Relaxed structures: PdPt2Co3O6

Films of PdPt2Co3O6 with (010) faces were cut to different thicknesses. Each has the bulk's composition, and bare surfaces. Indices refer to the conventional cell of the ordered crystal (C2/m). On the hexagonal axes of the simpler crystal in which Pd and Pt aren't told apart, (010) is of the type {11-20}. The in-plane lattice was held at the bulk's, and all atoms relaxed.

PdPt2Co3O6 (C2/m), relaxed in PBEsol (VASP):
{"group": "C2/m", "cell": {"a": 4.869, "b": 8.434, "c": 6.112, "beta": 105.4}, "sites": [["Co", "2d", 0, 0.5, 0.5], ["Co", "4h", 0, 0.1663, 0.5], ["O", "4i", 0.113, 0, 0.3382], ["O", "8j", 0.1119, 0.3332, 0.3362], ["Pd", "2a", 0, 0, 0], ["Pt", "4g", 0, 0.3333, 0]]}

The (010) surface of PdPt2Co3O6 (C2/m), 4.2 Å film, spin-polarized, relaxed in PBEsol (VASP):
12
Lattice="6.112 0 0 -1.2934 4.6944 0 0 0 15.8139" pbc="T T F"
O 1.854 0.614 6.506
Co 2.409 2.347 6.545
O 2.964 4.081 6.506
Pt 0 0 6.62
Co 3.056 0 7.907
O 3.611 1.762 7.907
Pd -0.647 2.347 7.907
O 1.207 2.933 7.907
Pt 0 0 9.194
O 1.854 0.614 9.308
Co 2.409 2.347 9.269
O 2.964 4.081 9.308

The (010) surface of PdPt2Co3O6 (C2/m), 8.4 Å film, spin-polarized, relaxed in PBEsol (VASP):
24
Lattice="6.112 0 0 -1.2934 4.6944 0 0 0 20.0309" pbc="T T F"
O 1.845 0.614 6.521
Co 2.409 2.347 6.527
O 2.973 4.081 6.521
Pt 0 0 6.698
Co 3.056 0 7.841
O 3.578 1.793 7.921
Pd -0.647 2.347 7.944
O 1.241 2.901 7.921
Pt 0 0 9.341
O 1.918 0.526 9.311
Co 2.409 2.347 9.303
O 2.9 4.169 9.311
Co 3.056 0 10.728
O 3.547 1.821 10.72
Pt -0.647 2.347 10.69
O 1.272 2.873 10.72
Pd 0 0 12.087
O 1.888 0.554 12.11
O 2.931 4.14 12.11
Co 2.409 2.347 12.19
Pt -0.647 2.347 13.333
Co 3.056 0 13.504
O 3.62 1.733 13.51
O 1.199 2.961 13.51

The (010) surface of PdPt2Co3O6 (C2/m), 12.7 Å film, spin-polarized, relaxed in PBEsol (VASP):
36
Lattice="6.112 0 0 -1.2934 4.6944 0 0 0 24.248" pbc="T T F"
O 1.846 0.613 6.512
Co 2.409 2.347 6.519
O 2.973 4.082 6.512
Pt 0 0 6.674
Co 3.056 0 7.834
O 3.578 1.794 7.915
Pd -0.647 2.347 7.947
O 1.241 2.9 7.915
O 1.917 0.525 9.309
Co 2.409 2.347 9.293
O 2.902 4.169 9.309
Pt 0 0 9.357
Co 3.056 0 10.713
O 3.552 1.823 10.716
Pt -0.647 2.347 10.735
O 1.266 2.872 10.716
Pd 0 0 12.124
O 1.923 0.531 12.124
Co 2.409 2.347 12.124
O 2.896 4.164 12.124
Co 3.056 0 13.535
O 3.552 1.823 13.532
Pt -0.647 2.347 13.513
O 1.266 2.872 13.532
Pt 0 0 14.891
O 1.917 0.525 14.939
O 2.902 4.169 14.939
Co 2.409 2.347 14.955
O 3.578 1.794 16.333
Pd -0.647 2.347 16.301
O 1.241 2.9 16.333
Co 3.056 0 16.414
Pt 0 0 17.574
O 1.846 0.613 17.736
Co 2.409 2.347 17.729
O 2.973 4.082 17.736
